Relaxed structures: Ga2Al3BAs6

In Ga2Al3BAs6, one Ga atom in 4 (site 2 of 2) was replaced by Si, In or Pb. All runs used one cell of 24 atoms, in which the atoms and the lattice relaxed.

Ga2Al3BAs6 (Pm), relaxed in r2SCAN (VASP):
{"group": "Pm", "cell": {"a": 6.791, "b": 3.908, "c": 9.603, "beta": 90.35}, "sites": [["Al", "1a", 0.3354, 0, 0.3198], ["Al", "1a", 0.6642, 0, 0.6782], ["Al", "1b", 0.8246, 0.5, 0.3342], ["As", "1a", 0.341, 0, 0.5734], ["As", "1a", 0.6392, 0, 0.9324], ["As", "1a", 0.9951, 0, 0.2528], ["As", "1b", 0.197, 0.5, 0.9237], ["As", "1b", 0.4976, 0.5, 0.223], ["As", "1b", 0.8338, 0.5, 0.5915], ["B", "1b", 0.4947, 0.5, 0.0033], ["Ga", "1a", 0, 0, 0.0003], ["Ga", "1b", 0.1774, 0.5, 0.6674]]}

Ga2Al3BAs6 (Pm), relaxed in PBEsol (GPAW):
{"group": "Pm", "cell": {"a": 6.795, "b": 3.908, "c": 9.621, "beta": 90.35}, "sites": [["Al", "1a", 0.3353, 0, 0.3186], ["Al", "1a", 0.6641, 0, 0.6796], ["Al", "1b", 0.8225, 0.5, 0.3354], ["As", "1a", 0.3427, 0, 0.5719], ["As", "1a", 0.6369, 0, 0.9336], ["As", "1a", 0.9938, 0, 0.2533], ["As", "1b", 0.1996, 0.5, 0.9241], ["As", "1b", 0.4972, 0.5, 0.2208], ["As", "1b", 0.8339, 0.5, 0.5926], ["B", "1b", 0.4955, 0.5, 0.0027], ["Ga", "1a", 0.9997, 0, 0], ["Ga", "1b", 0.1788, 0.5, 0.6674]]}

Si substituting for Ga (site 2 of 2) in Ga2Al3BAs6 (Pm), 1 in 4, relaxed in r2SCAN (VASP):
24
Lattice="0 -7.7973 0 6.8359 -3.8987 -0.0129 -0.0188 3.8987 9.5455" pbc="T T T"
Ga 0.011 -3.91 0.049
Ga 0.011 0.011 0.049
As 2.478 -7.798 0.611
As 2.478 -3.898 0.611
As 5.465 -9.747 0.693
As 5.463 -5.848 0.751
Al 2.28 -7.781 3.033
Al 2.28 -3.915 3.033
Ga 5.638 -1.949 3.123
Si 5.631 -5.848 3.156
As 1.12 -5.848 3.9
As 1.116 -1.949 3.898
As 4.5 -7.77 4.03
As 4.5 -3.926 4.03
Al 1.178 -5.848 6.369
Al 1.197 -1.949 6.392
Al 4.539 -3.911 6.493
Al 4.539 0.013 6.493
As 0.009 -3.902 7.156
As 0.009 0.003 7.156
As 3.407 -5.848 7.4
As 3.436 -1.949 7.401
B 3.437 -5.848 9.51
B 3.427 -1.949 9.535

Si substituting for Ga (site 2 of 2) in Ga2Al3BAs6 (Pm), 1 in 4, relaxed in PBEsol (GPAW):
24
Lattice="0 -7.7872 0 6.8442 -3.8936 -0.0124 -0.0181 3.8936 9.5582" pbc="T T T"
B 3.45 -5.84 -0.007
Ga 0.017 -3.903 0.058
Ga 0.017 0.01 0.058
As 2.499 -7.788 0.599
As 2.499 -3.893 0.599
As 5.454 -9.734 0.686
As 5.453 -5.84 0.753
Al 2.281 -7.773 3.024
Al 2.281 -3.908 3.024
Ga 5.635 -1.947 3.125
Si 5.627 -5.84 3.163
As 1.118 -5.84 3.895
As 1.104 -1.947 3.895
As 4.494 -7.757 4.047
As 4.494 -3.923 4.047
Al 1.19 -5.84 6.366
Al 1.216 -1.947 6.394
Al 4.55 -3.909 6.511
Al 4.55 0.015 6.511
As 0.018 -3.896 7.165
As 0.018 0.003 7.165
As 3.411 -5.84 7.426
As 3.449 -1.947 7.431
B 3.438 -5.84 9.524

In substituting for Ga (site 2 of 2) in Ga2Al3BAs6 (Pm), 1 in 4, relaxed in r2SCAN (VASP):
24
Lattice="0 -7.8725 0 6.8304 -3.9363 -0.0135 -0.019 3.9363 9.6724" pbc="T T T"
As 5.477 -5.904 0.605
As 5.481 -9.841 0.731
As 2.458 -7.873 0.651
As 2.458 -3.936 0.651
Al 2.298 -7.866 3.109
Al 2.298 -3.943 3.109
In 5.625 -5.904 3.2
Ga 5.615 -1.968 3.214
As 1.132 -5.904 3.95
As 1.24 -1.968 3.983
As 4.446 -7.955 4.175
As 4.446 -3.854 4.175
Al 1.185 -5.904 6.439
Al 1.195 -1.968 6.434
Al 4.518 -3.925 6.601
Al 4.518 -0.011 6.601
As 0.022 -3.928 7.207
As 0.022 -0.008 7.207
As 3.414 -5.904 7.517
As 3.396 -1.968 7.522
B 3.431 -5.904 9.636
Ga -0.019 -3.924 9.638
B 3.419 -1.968 9.613
Ga -0.019 -0.012 9.638

In substituting for Ga (site 2 of 2) in Ga2Al3BAs6 (Pm), 1 in 4, relaxed in PBEsol (GPAW):
24
Lattice="0 -7.8644 0 6.8288 -3.9322 -0.0141 -0.0198 3.9322 9.6827" pbc="T T T"
As 2.473 -7.864 0.639
As 5.459 -5.898 0.613
As 2.473 -3.933 0.639
As 5.461 -9.831 0.728
Al 2.296 -7.855 3.096
Al 2.296 -3.942 3.096
In 5.613 -5.898 3.205
Ga 5.604 -1.966 3.216
As 1.129 -5.898 3.947
As 1.231 -1.966 3.97
As 4.436 -7.94 4.19
As 4.436 -3.857 4.19
Al 1.199 -5.898 6.437
Al 1.21 -1.966 6.427
Al 4.518 -3.922 6.619
Al 4.518 -0.01 6.619
As 0.031 -3.924 7.209
As 0.031 -0.008 7.209
As 3.417 -5.898 7.546
As 3.399 -1.966 7.548
B 3.411 -1.966 9.633
B 3.424 -5.898 9.653
Ga -0.018 -3.92 9.652
Ga -0.018 -0.013 9.652

Pb substituting for Ga (site 2 of 2) in Ga2Al3BAs6 (Pm), 1 in 4, relaxed in r2SCAN (VASP):
24
Lattice="0 -7.9257 0 6.8598 -3.9628 0.0118 0.0168 3.9628 9.7201" pbc="T T T"
As 5.475 -5.944 0.527
As 2.467 -7.928 0.642
As 2.467 -3.96 0.642
As 5.494 -9.907 0.74
Al 2.326 -7.893 3.098
Al 2.326 -3.996 3.098
Pb 5.726 -5.944 3.24
Ga 5.665 -1.981 3.224
As 1.15 -5.944 3.979
As 1.417 -1.981 4.071
As 4.443 -8.069 4.243
As 4.443 -3.819 4.243
Al 1.208 -5.944 6.486
Al 1.236 -1.981 6.502
Al 4.55 -3.949 6.68
Al 4.55 -0.014 6.68
As 0.039 -3.952 7.231
As 0.039 -0.011 7.231
As 3.446 -5.944 7.573
As 3.431 -1.981 7.595
Ga 6.876 -7.903 9.689
B 3.458 -5.944 9.711
Ga 6.876 -3.986 9.689
B 3.429 -1.981 9.689

Pb substituting for Ga (site 2 of 2) in Ga2Al3BAs6 (Pm), 1 in 4, relaxed in PBEsol (GPAW):
24
Lattice="0 -7.9012 0 6.8711 -3.9506 0.0127 0.0181 3.9506 9.7257" pbc="T T T"
As 2.485 -7.904 0.621
As 5.465 -5.926 0.555
As 2.485 -3.948 0.621
As 5.473 -9.877 0.731
Al 2.326 -7.854 3.075
Al 2.326 -3.997 3.075
Ga 5.658 -1.975 3.215
Pb 5.746 -5.926 3.26
As 1.135 -5.926 3.975
As 1.43 -1.975 4.065
As 4.434 -8.032 4.248
As 4.434 -3.82 4.248
Al 1.232 -5.926 6.479
Al 1.259 -1.975 6.509
Al 4.564 -3.939 6.693
Al 4.564 -0.011 6.693
As 0.048 -3.944 7.233
As 0.048 -0.007 7.233
As 3.456 -5.926 7.597
As 3.45 -1.975 7.621
Ga 6.886 -7.877 9.705
B 3.464 -5.926 9.719
Ga 6.886 -3.975 9.705
B 3.437 -1.975 9.708
